Relaxed structures from a DFT study of Bi on Ga's site in GaAs (F-43m)

They can include metastable forms and reference structures, such as a clean host or a free molecule. Learned potentials proposed many of the starting structures, and made any amorphous part.

A periodic cell (As64BiGa63, charge +1, atomic moments summing to 0.5 μB), relaxed in r2SCAN:
128
Lattice="-11.336 0 11.336 0 11.336 11.336 -11.336 11.336 0" pbc="T T T"
Ga -2.889 2.894 0.026
Ga -5.67 5.672 0.01
Ga -8.446 8.451 0.025
Ga -5.677 2.843 2.841
Ga -8.498 5.667 2.839
Ga -2.841 5.679 2.841
Ga -5.663 8.5 2.84
Ga -2.887 0.032 2.888
Ga -0.027 2.894 2.89
Ga -11.312 8.451 2.892
Ga -8.445 11.317 2.893
As -4.252 4.254 4.252
As -7.085 7.087 4.252
As -9.918 9.923 4.261
As -12.754 12.76 4.263
Ga -5.668 0.011 5.669
Ga -8.497 2.843 5.661
Ga -2.841 2.843 5.677
Ga -11.328 5.672 5.667
Ga -5.669 5.669 5.669
Ga -0.01 5.672 5.67
Ga -14.169 8.508 5.68
Ga -8.497 8.499 5.675
Ga -2.84 8.5 5.663
Ga -11.336 11.341 5.678
Ga -5.669 11.33 5.669
Ga -8.505 14.172 5.678
As -7.086 4.253 7.086
As -9.92 7.091 7.087
As -4.252 7.087 7.085
As -12.75 9.924 7.089
As -7.087 9.921 7.087
As -15.584 12.754 7.089
As -9.919 12.755 7.089
As -12.753 15.588 7.09
Ga -8.45 0.031 8.449
Ga -11.312 2.894 8.448
Ga -0.026 8.451 8.446
Ga -2.893 11.316 8.445
Ga -5.661 2.843 8.498
Ga -14.167 5.679 8.506
Ga -8.497 5.679 8.497
Ga -2.839 5.667 8.499
Ga -16.993 8.508 8.504
Ga -11.334 8.507 8.506
Ga -5.674 8.499 8.498
Ga -14.167 11.339 8.506
Ga -8.504 11.337 8.505
Ga -11.338 14.17 8.506
Ga -5.677 14.172 8.505
Ga -8.504 16.996 8.504
As -9.917 4.266 9.917
As -12.752 7.09 9.921
As -7.087 7.091 9.92
As -15.585 9.924 9.923
As -9.919 9.922 9.92
As -4.261 9.923 9.918
As -18.411 12.759 9.92
As -12.752 12.753 9.921
As -7.089 12.756 9.92
As -15.584 15.588 9.92
As -9.921 15.586 9.921
As -12.753 18.417 9.921
Bi -11.336 0.01 11.336
Ga -8.449 2.894 11.312
Ga -11.337 5.679 11.337
Ga -5.667 5.672 11.328
Ga -14.168 8.507 11.338
Ga -8.505 8.507 11.335
Ga -2.891 8.452 11.313
Ga -16.996 11.341 11.338
Ga -11.336 11.337 11.337
Ga -5.677 11.342 11.336
Ga -14.167 14.17 11.335
Ga -8.505 14.17 11.339
Ga -11.336 16.997 11.337
As -12.756 4.266 12.756
As -15.586 7.091 12.753
As -9.921 7.09 12.752
As -18.413 9.923 12.756
As -12.753 9.922 12.753
As -7.087 9.924 12.75
As -15.584 12.756 12.753
As -9.92 12.754 12.753
As -4.262 12.76 12.754
As -18.399 15.611 12.762
As -12.752 15.586 12.752
As -7.089 15.588 12.753
As -15.608 18.404 12.765
As -9.92 18.417 12.753
As -21.087 12.925 12.923
As -12.918 21.093 12.919
Ga -8.506 5.679 14.168
Ga -11.338 8.508 14.168
Ga -5.679 8.508 14.17
Ga -14.169 11.337 14.169
Ga -8.505 11.339 14.168
Ga -16.995 14.173 14.169
Ga -11.334 14.17 14.168
Ga -14.169 16.996 14.17
As -12.753 7.091 15.586
As -15.586 9.922 15.585
As -9.923 9.924 15.585
As -18.398 12.768 15.611
As -12.753 12.756 15.584
As -7.088 12.754 15.585
As -21.248 15.612 15.61
As -15.588 15.59 15.589
As -9.92 15.588 15.584
As -18.422 18.421 15.587
As -12.765 18.403 15.609
As -15.606 21.251 15.607
Ga -8.504 8.508 16.993
Ga -11.338 11.342 16.996
Ga -14.168 14.172 16.996
Ga -17.004 17.007 17.005
As -12.756 9.923 18.411
As -15.611 12.768 18.398
As -9.919 12.76 18.411
As -18.42 15.59 18.42
As -12.761 15.612 18.399
As -21.244 18.403 18.4
As -15.586 18.421 18.422
As -18.402 21.25 18.403
As -12.923 12.925 21.086
As -21.089 21.091 21.089
As -15.609 15.612 21.248
As -18.4 18.403 21.244

A periodic cell (As27BiGa26), relaxed in r2SCAN:
54
Lattice="-8.502 0 8.502 0 8.502 8.502 -8.502 8.502 0" pbc="T T T"
Ga -2.835 2.802 0.055
Bi -8.388 8.301 0.149
Ga -2.869 5.673 2.849
Ga -2.943 0.024 2.929
Ga -0.059 2.861 2.895
Ga -5.664 8.493 2.877
As -4.277 4.254 4.267
As -7.127 7.085 4.258
As -9.957 9.916 4.288
Ga -5.603 0.024 5.592
Ga -8.502 14.122 5.641
Ga -8.483 2.806 5.702
Ga -2.846 2.858 5.697
Ga -5.696 5.676 5.673
Ga -8.532 8.496 5.694
Ga -2.831 8.453 5.712
Ga -5.673 11.303 5.696
As -7.099 4.263 7.104
As -9.942 7.072 7.107
As -4.277 7.062 7.121
As -12.755 9.919 7.09
As -7.11 9.907 7.114
As -9.926 12.775 7.116
Ga -5.646 2.865 8.487
Ga -8.521 5.666 8.527
Ga -11.352 8.498 8.518
Ga -5.694 8.487 8.53
Ga -8.524 11.332 8.523
Ga -11.407 14.116 8.537
As -9.942 4.259 9.947
As -12.785 7.081 9.919
As -9.931 9.908 9.941
As -4.296 9.922 9.949
As -7.126 12.798 9.91
As -7.098 7.066 9.951
As -12.776 12.709 9.954
As -15.448 10.128 10.095
As -10.219 15.429 10.175
Ga -5.711 11.375 11.328
Ga -8.515 8.49 11.355
Ga -11.347 11.308 11.372
Ga -14.19 14.136 11.357
Ga -8.563 14.135 11.394
As -7.09 9.924 12.748
As -9.924 7.063 12.769
As -12.737 9.879 12.806
As -15.594 12.708 12.774
As -9.921 12.692 12.815
As -12.763 15.536 12.775
Ga -11.341 14.134 14.198
As -15.36 15.432 15.326
As -9.953 9.938 15.588
As -12.723 12.688 15.616
Ga -14.138 14.128 16.975

A periodic cell (As64BiGa63), relaxed in r2SCAN:
128
Lattice="-11.336 0 11.336 0 11.336 11.336 -11.336 11.336 0" pbc="T T T"
Ga -2.859 2.853 0.025
Bi -11.28 11.227 0.055
Ga -2.84 5.674 2.837
Ga -2.914 0.008 2.908
Ga -0.016 2.884 2.888
As -4.257 4.255 4.249
As -7.093 7.092 4.242
As -9.931 9.921 4.241
As -12.764 12.754 4.258
Ga -2.844 2.839 5.674
Ga -5.675 5.674 5.661
Ga -8.511 8.505 5.66
Ga -2.832 8.495 5.662
Ga -11.343 11.334 5.668
Ga -5.654 11.316 5.681
Ga -8.499 14.156 5.675
Ga -11.336 16.988 5.669
As -7.086 4.255 7.079
As -9.92 7.085 7.082
As -4.254 7.086 7.081
As -12.754 9.916 7.086
As -7.091 9.911 7.087
As -15.589 12.75 7.083
As -9.924 12.746 7.087
As -12.758 15.584 7.089
Ga -8.426 0.008 8.421
Ga -5.661 2.839 8.492
Ga -11.31 2.852 8.476
Ga -14.161 5.656 8.508
Ga -8.498 5.675 8.496
Ga -2.834 5.673 8.501
Ga -11.337 8.498 8.501
Ga -5.674 8.495 8.503
Ga -14.172 11.334 8.5
Ga -8.506 11.329 8.504
Ga -2.852 11.31 8.483
Ga -11.339 14.165 8.504
Ga -5.664 14.153 8.509
Ga -8.494 16.983 8.501
As -9.912 4.258 9.917
As -12.75 7.081 9.921
As -7.083 7.078 9.923
As -15.586 9.916 9.917
As -9.92 9.911 9.921
As -4.257 9.908 9.926
As -12.752 12.746 9.919
As -7.088 12.744 9.923
As -18.413 12.755 9.907
As -15.582 15.585 9.914
As -9.922 15.582 9.921
As -12.752 18.429 9.919
Ga -8.447 2.885 11.319
Ga -11.334 5.668 11.337
Ga -14.17 8.498 11.334
Ga -8.502 8.495 11.337
Ga -17.003 11.335 11.328
Ga -11.335 11.33 11.336
Ga -5.675 11.328 11.342
Ga -14.167 14.165 11.332
Ga -8.505 14.165 11.337
Ga -17.003 16.988 11.337
Ga -11.339 17.004 11.332
Ga -5.651 16.978 11.34
Ga -14.234 19.777 11.344
As -18.429 9.921 12.74
As -15.583 12.745 12.748
As -12.749 15.582 12.749
As -9.93 18.44 12.739
As -12.754 4.258 12.759
As -15.589 7.085 12.75
As -9.917 7.079 12.755
As -12.751 9.911 12.751
As -7.087 9.91 12.757
As -9.918 12.746 12.752
As -4.265 12.751 12.763
As -18.397 15.596 12.761
As -7.094 15.588 12.754
As -15.617 18.377 12.764
As -21.085 12.964 12.921
As -13.009 21.062 12.98
Ga -17.01 8.505 14.16
Ga -11.335 8.495 14.17
Ga -19.801 11.34 14.206
Ga -14.167 11.329 14.165
Ga -8.5 11.332 14.171
Ga -16.996 14.156 14.172
Ga -11.334 14.165 14.166
Ga -5.682 14.175 14.174
Ga -19.837 16.996 14.171
Ga -14.169 16.985 14.176
Ga -8.513 17.018 14.157
Ga -17.011 19.824 14.173
Ga -11.36 19.787 14.221
As -12.749 7.078 15.588
As -15.584 9.911 15.581
As -9.914 9.91 15.585
As -18.389 12.742 15.618
As -12.748 12.744 15.583
As -7.082 12.747 15.588
As -21.247 15.596 15.611
As -15.582 15.568 15.594
As -9.916 15.588 15.576
As -18.418 18.403 15.59
As -12.755 18.373 15.626
As -15.615 21.233 15.619
Ga -11.329 11.329 16.997
Ga -14.162 14.154 17.007
Ga -8.496 14.174 16.989
Ga -16.999 16.987 17.007
Ga -11.329 16.979 17.018
Ga -19.834 19.824 16.997
Ga -14.167 19.823 17.013
Ga -17.002 22.657 17.005
As -12.744 9.908 18.414
As -15.588 12.74 18.418
As -9.907 12.751 18.406
As -18.412 15.568 18.424
As -12.749 15.579 18.421
As -21.243 18.377 18.391
As -15.579 18.402 18.425
As -18.387 21.233 18.392
Ga -22.663 19.777 19.774
Ga -16.992 19.822 19.837
As -21.025 21.062 21
As -12.856 12.867 21.151
As -18.379 18.372 21.25
As -15.585 15.578 21.256
Ga -19.782 19.785 22.645

A periodic cell (As27BiGa26, charge +2), relaxed in HSE06:
54
Lattice="-8.502 0 8.502 0 8.502 8.502 -8.502 8.502 0" pbc="T T T"
Ga -2.898 2.893 0.038
Ga -5.635 5.63 0.064
Ga -5.657 2.817 2.841
Ga -2.836 5.633 2.839
Ga -2.868 0.041 2.873
Ga -0.04 2.887 2.896
Ga -8.433 5.629 2.87
Ga -5.609 8.42 2.895
As -4.247 4.229 4.254
As -7.077 7.074 4.284
As -9.908 9.909 4.267
Ga -5.632 0.041 5.631
Ga -8.459 2.892 5.603
Ga -0.062 5.63 5.635
Ga -2.897 8.425 5.603
Ga -5.659 5.634 5.669
Ga -11.33 5.696 5.674
Ga -8.497 8.5 5.686
Ga -11.34 11.319 5.667
Ga -5.688 11.335 5.684
As -7.093 4.253 7.096
As -9.915 7.09 7.09
As -4.273 7.077 7.084
As -12.742 9.909 7.096
As -7.086 9.918 7.089
As -9.92 12.727 7.085
Ga -2.865 5.63 8.445
Bi -8.509 0.076 8.494
Ga -5.608 2.887 8.466
Ga -8.502 5.682 8.502
Ga -11.322 8.5 8.505
Ga -5.681 8.501 8.499
Ga -8.501 11.322 8.503
As -9.909 4.253 9.91
As -12.725 7.075 9.925
As -7.088 7.09 9.914
As -9.917 9.917 9.916
As -4.258 9.909 9.91
As -7.078 12.723 9.924
As -12.74 12.776 9.939
As -10.007 15.476 10.021
As -15.423 10.049 10.087
Ga -5.676 5.694 11.328
Ga -8.505 8.501 11.319
Ga -11.32 11.335 11.316
As -9.922 7.077 12.726
As -7.093 9.91 12.74
As -12.756 9.958 12.75
As -9.941 12.778 12.736
As -15.567 12.776 12.766
As -12.753 15.588 12.752
As -10.091 10.064 15.411
As -15.491 15.477 15.493
As -12.77 12.779 15.564

A periodic cell (As27BiGa26, charge +1, net moment 1 μB), relaxed in HSE06:
54
Lattice="-8.502 0 8.502 0 8.502 8.502 -8.502 8.502 0" pbc="T T T"
Ga -2.878 2.877 0.031
Ga -5.641 5.64 0.021
Ga -2.839 5.658 2.837
Ga -2.878 0.022 2.881
Ga -0.031 2.877 2.88
Ga -8.477 5.64 2.862
Ga -5.637 8.462 2.866
As -4.249 4.24 4.253
As -7.085 7.08 4.26
As -9.917 9.914 4.26
Ga -5.623 0.022 5.623
Ga -8.468 2.875 5.624
Ga -0.024 5.636 5.637
Ga -2.867 8.459 5.634
Ga -11.331 5.673 5.672
Ga -5.662 5.658 5.665
Ga -8.5 8.5 5.676
Ga -11.333 11.332 5.672
Ga -5.672 11.332 5.672
As -7.083 4.258 7.087
As -9.918 7.085 7.086
As -4.257 7.08 7.088
As -12.746 9.915 7.087
As -7.083 9.919 7.086
As -9.916 12.751 7.09
Bi -8.5 0.028 8.503
Ga -5.622 2.878 8.474
Ga -2.864 5.636 8.481
Ga -8.502 5.675 8.502
Ga -11.33 8.5 8.503
Ga -5.673 8.501 8.501
Ga -8.501 11.33 8.503
As -9.918 4.258 9.919
As -12.746 7.08 9.918
As -7.084 7.085 9.919
As -9.919 9.919 9.92
As -4.256 9.915 9.92
As -12.748 12.758 9.928
As -7.086 12.751 9.917
As -15.438 10.08 10.068
As -10.067 15.466 10.065
Ga -5.673 5.674 11.332
Ga -8.503 8.501 11.328
Ga -11.331 11.332 11.332
Ga -5.668 11.334 11.334
As -9.917 7.08 12.745
As -7.083 9.915 12.745
As -9.923 12.758 12.749
As -12.753 9.922 12.753
As -15.58 12.758 12.758
As -12.752 15.579 12.754
As -10.067 10.075 15.438
As -15.443 15.466 15.437
As -12.757 12.759 15.581

A periodic cell (As27BiGa26), relaxed in HSE06:
54
Lattice="-8.502 0 8.502 0 8.502 8.502 -8.502 8.502 0" pbc="T T T"
Ga -2.802 2.787 0.033
Bi -8.28 8.282 0.232
Ga -0.053 2.896 2.878
As -4.288 4.281 4.228
As -7.128 7.115 4.222
As -9.962 9.933 4.249
Ga -5.703 5.701 5.639
Ga -8.482 2.788 5.711
Ga -2.861 2.872 5.653
Ga -8.535 8.52 5.661
Ga -2.793 8.468 5.72
Ga -5.662 11.323 5.679
As -7.098 4.279 7.075
As -9.945 7.091 7.074
As -4.279 7.083 7.089
As -12.766 9.936 7.055
As -7.11 9.927 7.08
As -9.941 12.786 7.079
Ga -5.632 2.901 8.462
Ga -2.903 5.638 8.506
Ga -8.522 5.687 8.494
Ga -11.356 8.522 8.482
Ga -5.698 8.506 8.498
Ga -8.529 11.354 8.487
As -9.94 4.279 9.918
As -12.793 7.111 9.886
As -7.098 7.082 9.921
As -9.935 9.93 9.907
As -4.299 9.938 9.917
As -12.757 12.732 9.933
As -7.136 12.816 9.881
As -15.416 10.192 10.096
As -10.221 15.46 10.126
Ga -11.378 5.7 11.313
Ga -5.689 5.65 11.332
Ga -8.52 8.508 11.32
Ga -5.72 11.393 11.296
Ga -14.144 8.535 11.371
Ga -2.954 8.534 11.397
Ga -11.338 11.323 11.357
Ga -8.576 14.154 11.372
As -9.926 7.08 12.737
As -7.099 9.94 12.718
As -12.705 9.894 12.815
As -15.592 12.73 12.763
As -9.905 12.695 12.807
As -12.765 15.55 12.757
Ga -8.512 5.64 14.118
Ga -5.621 8.538 14.065
Ga -11.34 14.14 14.176
As -15.389 15.46 15.302
As -12.708 12.693 15.61
As -9.862 9.861 15.655
Ga -14.143 14.147 16.942

A periodic cell (As27BiGa26, charge -2), relaxed in HSE06:
54
Lattice="-8.502 0 8.502 0 8.502 8.502 -8.502 8.502 0" pbc="T T T"
Ga -5.702 2.924 2.819
Ga -8.49 5.789 2.819
Ga -2.895 0.176 2.942
As -4.246 4.309 4.246
As -7.049 7.157 4.23
As -9.876 10.031 4.26
Ga -8.498 8.536 5.648
Ga -5.64 0.065 5.664
Ga -2.818 2.896 5.683
Ga -5.692 5.7 5.675
Ga -8.514 2.762 5.761
As -4.252 7.139 7.05
As -7.064 4.237 7.09
As -9.907 7.101 7.058
As -12.749 9.981 7.086
As -7.064 9.95 7.07
As -9.874 12.813 7.057
Ga -2.719 5.852 8.447
Ga -11.269 2.823 8.479
Ga -8.476 5.687 8.477
Ga -11.324 8.536 8.469
Ga -5.654 8.532 8.501
Ga -8.492 11.367 8.473
Ga -14.207 11.305 8.583
Bi -8.872 16.051 8.72
As -15.717 9.838 9.77
As -12.729 12.761 9.798
As -9.9 4.284 9.915
As -12.758 7.126 9.889
As -7.058 7.1 9.916
As -9.906 9.95 9.901
As -4.271 10.005 9.919
As -7.092 12.843 9.861
As -10.739 15.004 10.768
Ga -11.324 5.727 11.317
Ga -8.481 8.534 11.322
Ga -14.208 8.613 11.255
Ga -16.919 11.334 11.253
Ga -11.327 11.411 11.312
Ga -14.08 14.169 11.286
As -12.716 9.935 12.706
As -7.072 9.961 12.749
As -15.528 12.74 12.673
As -9.893 7.119 12.755
As -9.814 12.683 12.796
As -12.779 15.622 12.803
Ga -14.132 11.343 14.129
Ga -16.924 14.152 14.086
Ga -11.285 14.155 14.104
Ga -11.3 8.578 14.186
As -15.446 15.529 15.426
As -12.676 12.721 15.553
As -9.831 9.805 15.722
Ga -14.092 14.167 16.917

A periodic cell (As27BiGa26, charge -4), relaxed in HSE06:
54
Lattice="-8.502 0 8.502 0 8.502 8.502 -8.502 8.502 0" pbc="T T T"
Ga -2.86 0.172 2.849
Ga -5.636 2.852 2.792
As -4.222 4.295 4.227
As -7.054 7.12 4.17
As -9.85 9.998 4.202
Ga -8.467 8.511 5.6
Ga -11.287 11.357 5.643
Ga -5.658 5.74 5.65
As -7.032 4.241 7.041
As -9.893 7.101 7.031
As -4.171 7.125 7.042
As -7.035 9.923 7.04
As -12.743 9.955 7.04
As -9.891 12.76 7.056
Ga -8.44 5.686 8.445
Ga -11.322 8.531 8.452
Ga -5.593 8.514 8.471
Ga -14.164 11.283 8.539
Ga -8.451 11.352 8.461
Ga -11.188 14.315 8.528
Bi -9.185 16.102 9.163
As -15.704 9.85 9.707
As -4.199 10.007 9.847
As -12.737 12.74 9.809
As -9.878 4.289 9.881
As -12.757 7.118 9.872
As -7.024 7.103 9.899
As -9.881 9.927 9.891
As -7.037 12.751 9.894
As -11.053 14.95 10.982
Ga -14.215 8.631 11.228
Ga -16.887 11.333 11.229
Ga -8.545 14.318 11.156
Ga -11.302 5.728 11.302
Ga -8.444 8.531 11.331
Ga -11.308 11.389 11.306
Ga -14.051 14.204 11.324
As -12.701 9.917 12.704
As -15.548 12.774 12.698
As -9.798 12.75 12.72
As -9.869 7.116 12.759
As -7.024 9.945 12.757
As -12.885 15.705 12.892
Ga -14.114 11.358 14.115
Ga -11.318 14.2 14.051
Ga -11.223 8.632 14.211
Ga -8.515 11.303 14.153
Ga -16.914 14.18 14.184
Ga -14.293 16.969 14.324
As -12.69 12.77 15.544
As -9.695 9.859 15.69
As -15.7 15.649 15.705
Ga -11.22 11.334 16.882
Ga -14.175 14.176 16.91

A periodic cell (As27BiGa26, charge -3, net moment 1 μB), relaxed in HSE06:
54
Lattice="-8.502 0 8.502 0 8.502 8.502 -8.502 8.502 0" pbc="T T T"
Ga -5.668 2.897 2.791
Ga -8.514 5.815 2.752
Ga -2.92 0.178 2.928
As -4.234 4.305 4.232
As -7.049 7.147 4.207
As -9.872 10.015 4.231
Ga -8.487 8.529 5.627
Ga -5.692 0.043 5.704
Ga -2.794 2.889 5.661
Ga -5.67 5.721 5.663
As -9.901 7.103 7.046
As -4.212 7.142 7.047
As -7.05 4.245 7.062
As -7.056 9.944 7.059
As -12.739 9.976 7.06
As -9.889 12.801 7.061
Ga -11.232 2.819 8.42
Ga -8.461 5.686 8.463
Ga -2.736 5.825 8.502
Ga -11.325 8.536 8.461
Ga -5.626 8.529 8.488
Ga -8.475 11.371 8.469
Ga -14.2 11.29 8.557
Bi -8.961 15.945 8.938
As -15.721 9.832 9.734
As -12.744 12.74 9.811
As -9.895 4.29 9.899
As -12.759 7.127 9.877
As -7.044 7.104 9.906
As -9.896 9.944 9.895
As -4.233 10.01 9.881
As -7.068 12.805 9.881
As -10.881 14.988 10.883
Ga -8.408 2.826 11.231
Ga -14.214 8.628 11.239
Ga -11.316 5.736 11.31
Ga -8.464 8.537 11.325
Ga -11.319 11.398 11.317
Ga -14.088 14.17 11.302
As -12.709 9.923 12.709
As -7.053 9.97 12.74
As -15.551 12.747 12.688
As -9.882 7.125 12.756
As -9.802 12.714 12.758
As -12.823 15.633 12.835
Ga -14.122 11.35 14.123
Ga -16.92 14.174 14.132
Ga -11.292 14.161 14.09
Ga -11.247 8.621 14.211
Ga -8.527 11.282 14.216
As -15.538 15.604 15.529
As -12.684 12.741 15.555
As -9.737 9.821 15.725
Ga -14.134 14.176 16.911

A periodic cell (As27BiGa26, charge -1, net moment 1 μB), relaxed in HSE06:
54
Lattice="-8.502 0 8.502 0 8.502 8.502 -8.502 8.502 0" pbc="T T T"
Ga -5.699 8.455 2.802
Ga -0.086 2.918 2.874
As -4.271 4.273 4.232
As -9.965 9.914 4.239
As -7.127 7.083 4.254
Ga -2.851 2.856 5.65
Ga -5.686 5.693 5.657
Ga -8.528 8.51 5.665
As -7.114 4.262 7.04
As -12.762 9.915 7.04
As -9.935 7.076 7.07
As -4.252 7.101 7.072
As -7.101 9.926 7.076
As -9.93 12.78 7.079
Ga -5.626 2.921 8.416
Ga -8.513 5.661 8.493
Ga -2.819 5.71 8.492
Ga -11.338 8.509 8.478
Ga -5.683 8.499 8.491
Ga -8.513 11.354 8.492
Bi -16.393 8.511 9.094
As -9.965 4.262 9.891
As -12.748 7.079 9.878
As -7.095 7.075 9.912
As -9.928 9.926 9.905
As -4.275 9.934 9.905
As -12.701 12.794 9.879
As -7.107 12.8 9.897
As -10.017 15.553 10.018
As -14.981 10.658 10.522
Ga -11.346 5.691 11.32
Ga -8.514 8.499 11.324
Ga -2.914 8.493 11.349
Ga -11.377 11.314 11.336
Ga -5.699 11.363 11.308
Ga -14.199 14.115 11.312
Ga -8.559 14.144 11.369
As -7.101 9.934 12.733
As -12.773 15.537 12.73
As -9.933 7.1 12.756
As -12.725 9.847 12.779
As -9.933 12.692 12.773
As -15.632 12.791 12.809
Ga -5.649 8.495 14.087
Ga -14.17 11.31 14.127
Ga -8.518 5.706 14.189
Ga -11.285 8.539 14.224
Ga -8.554 11.271 14.21
Ga -11.343 14.134 14.161
As -15.473 15.541 15.482
As -12.73 12.687 15.57
As -9.811 9.81 15.698
Ga -14.13 14.135 16.948
Ga -11.299 11.269 16.954

A periodic cell (As27BiGa26, charge +2), relaxed in DD-RSH-CAM:
54
Lattice="-8.502 0 8.502 0 8.502 8.502 -8.502 8.502 0" pbc="T T T"
Ga -2.898 2.894 0.037
Ga -5.637 5.632 0.066
Ga -5.656 2.814 2.842
Ga -2.835 5.631 2.839
Ga -2.865 0.039 2.871
Ga -0.039 2.887 2.896
Ga -8.43 5.63 2.868
Ga -5.607 8.416 2.897
As -4.247 4.227 4.255
As -7.077 7.074 4.287
As -9.907 9.908 4.266
Ga -5.634 0.039 5.633
Ga -8.46 2.893 5.601
Ga -0.064 5.631 5.636
Ga -2.899 8.422 5.601
Ga -5.66 5.631 5.67
Ga -11.33 5.696 5.674
Ga -8.497 8.5 5.686
Ga -11.341 11.317 5.666
Ga -5.689 11.335 5.685
As -7.094 4.252 7.098
As -9.915 7.09 7.09
As -4.274 7.077 7.085
As -12.744 9.908 7.097
As -7.086 9.917 7.09
As -9.921 12.725 7.085
Ga -2.862 5.632 8.444
Bi -8.51 0.085 8.493
Ga -5.608 2.887 8.467
Ga -8.502 5.683 8.502
Ga -11.322 8.5 8.505
Ga -5.681 8.501 8.5
Ga -8.501 11.322 8.503
As -9.907 4.251 9.908
As -12.722 7.074 9.925
As -7.088 7.091 9.914
As -9.917 9.917 9.916
As -4.257 9.908 9.909
As -7.077 12.721 9.925
As -12.738 12.779 9.94
As -10.002 15.479 10.017
As -15.42 10.048 10.09
Ga -5.675 5.694 11.329
Ga -8.505 8.501 11.318
Ga -11.319 11.335 11.314
As -9.922 7.077 12.724
As -7.094 9.908 12.741
As -12.757 9.96 12.749
As -9.943 12.781 12.734
As -15.566 12.778 12.768
As -12.753 15.588 12.752
As -10.095 10.065 15.407
As -15.495 15.48 15.498
As -12.772 12.782 15.563

A periodic cell (As27BiGa26, charge +1, net moment 1 μB), relaxed in DD-RSH-CAM:
54
Lattice="-8.502 0 8.502 0 8.502 8.502 -8.502 8.502 0" pbc="T T T"
Ga -2.878 2.876 0.033
Ga -5.643 5.641 0.023
Ga -2.839 5.657 2.837
Ga -2.878 0.023 2.88
Ga -0.032 2.876 2.88
Ga -8.475 5.641 2.861
Ga -5.637 8.459 2.866
As -4.249 4.239 4.253
As -7.085 7.08 4.261
As -9.916 9.913 4.261
Ga -5.623 0.023 5.623
Ga -8.466 2.875 5.624
Ga -0.026 5.638 5.639
Ga -2.867 8.456 5.634
Ga -11.331 5.673 5.672
Ga -5.662 5.657 5.665
Ga -8.499 8.5 5.677
Ga -11.332 11.331 5.673
Ga -5.672 11.331 5.672
As -7.084 4.259 7.088
As -9.918 7.085 7.086
As -4.258 7.08 7.089
As -12.746 9.914 7.087
As -7.083 9.919 7.086
As -9.915 12.75 7.09
Bi -8.5 0.03 8.503
Ga -5.622 2.877 8.473
Ga -2.862 5.637 8.48
Ga -8.502 5.676 8.502
Ga -11.329 8.5 8.504
Ga -5.674 8.501 8.501
Ga -8.501 11.33 8.503
As -9.917 4.259 9.918
As -12.745 7.08 9.917
As -7.084 7.086 9.919
As -9.919 9.919 9.92
As -4.256 9.914 9.919
As -12.747 12.759 9.928
As -7.086 12.751 9.917
As -15.439 10.08 10.068
As -10.064 15.47 10.062
Ga -5.673 5.674 11.332
Ga -8.503 8.501 11.328
Ga -11.331 11.331 11.332
Ga -5.669 11.333 11.334
As -9.917 7.08 12.743
As -7.084 9.914 12.744
As -9.923 12.758 12.748
As -12.753 9.921 12.753
As -15.58 12.758 12.759
As -12.753 15.577 12.754
As -10.067 10.075 15.437
As -15.447 15.47 15.44
As -12.758 12.759 15.581

A periodic cell (As27BiGa26), relaxed in DD-RSH-CAM:
54
Lattice="-8.502 0 8.502 0 8.502 8.502 -8.502 8.502 0" pbc="T T T"
Ga -2.801 2.783 0.036
Bi -8.263 8.258 0.251
Ga -0.057 2.899 2.881
As -4.285 4.277 4.23
As -7.13 7.116 4.217
As -9.963 9.935 4.249
Ga -5.704 5.701 5.632
Ga -8.479 2.786 5.712
Ga -2.856 2.873 5.657
Ga -8.535 8.521 5.659
Ga -2.792 8.465 5.722
Ga -5.664 11.32 5.68
As -7.098 4.284 7.072
As -9.941 7.093 7.076
As -4.284 7.082 7.087
As -12.765 9.938 7.054
As -7.112 9.926 7.083
As -9.938 12.79 7.081
Ga -5.63 2.905 8.456
Ga -2.91 5.635 8.503
Ga -8.521 5.687 8.496
Ga -11.357 8.521 8.482
Ga -5.697 8.506 8.499
Ga -8.529 11.354 8.488
As -9.943 4.282 9.918
As -12.798 7.114 9.885
As -7.096 7.083 9.921
As -9.934 9.927 9.906
As -4.305 9.943 9.92
As -12.759 12.731 9.936
As -7.139 12.827 9.876
As -15.412 10.202 10.1
As -10.239 15.454 10.137
Ga -5.691 5.649 11.33
Ga -11.383 5.7 11.312
Ga -8.518 8.507 11.32
Ga -5.724 11.403 11.293
Ga -14.143 8.538 11.374
Ga -2.963 8.541 11.404
Ga -11.337 11.323 11.354
Ga -8.581 14.152 11.375
As -9.929 7.081 12.733
As -7.096 9.943 12.712
As -12.7 9.898 12.818
As -15.588 12.728 12.763
As -9.912 12.691 12.814
As -12.767 15.543 12.755
Ga -8.515 5.637 14.112
Ga -5.613 8.545 14.057
Ga -11.34 14.144 14.178
As -15.377 15.454 15.284
As -12.702 12.687 15.604
As -9.854 9.853 15.663
Ga -14.138 14.146 16.937

A periodic cell (As27BiGa26, charge -2), relaxed in DD-RSH-CAM:
54
Lattice="-8.502 0 8.502 0 8.502 8.502 -8.502 8.502 0" pbc="T T T"
Ga -5.704 2.927 2.816
Ga -8.489 5.792 2.818
Ga -2.896 0.183 2.942
As -4.246 4.308 4.245
As -7.046 7.159 4.229
As -9.871 10.035 4.26
Ga -8.498 8.534 5.649
Ga -5.641 0.073 5.664
Ga -2.817 2.898 5.684
Ga -5.694 5.699 5.675
Ga -8.514 2.754 5.769
As -4.253 7.14 7.047
As -7.064 4.236 7.09
As -9.909 7.099 7.057
As -7.064 9.95 7.069
As -12.748 9.985 7.088
As -9.872 12.816 7.06
Ga -2.722 5.852 8.447
Ga -11.262 2.82 8.477
Ga -8.476 5.686 8.477
Ga -11.324 8.535 8.47
Ga -5.654 8.53 8.502
Ga -8.492 11.365 8.474
Ga -14.215 11.297 8.583
Bi -8.868 16.045 8.734
As -15.735 9.821 9.754
As -12.729 12.759 9.79
As -9.901 4.285 9.915
As -12.76 7.128 9.889
As -7.058 7.098 9.918
As -9.908 9.951 9.903
As -4.271 10.009 9.915
As -7.095 12.846 9.859
As -10.746 15.002 10.773
Ga -8.415 2.829 11.245
Ga -14.213 8.616 11.249
Ga -11.325 5.728 11.318
Ga -8.482 8.534 11.322
Ga -11.327 11.415 11.311
Ga -14.076 14.167 11.284
As -12.714 9.933 12.703
As -7.074 9.965 12.746
As -15.529 12.74 12.671
As -9.894 7.121 12.758
As -9.805 12.68 12.794
As -12.78 15.623 12.804
Ga -14.13 11.343 14.128
Ga -16.924 14.155 14.088
Ga -11.282 14.152 14.099
Ga -11.295 8.582 14.191
As -15.45 15.541 15.43
As -12.674 12.722 15.553
As -9.815 9.789 15.74
Ga -14.094 14.169 16.916
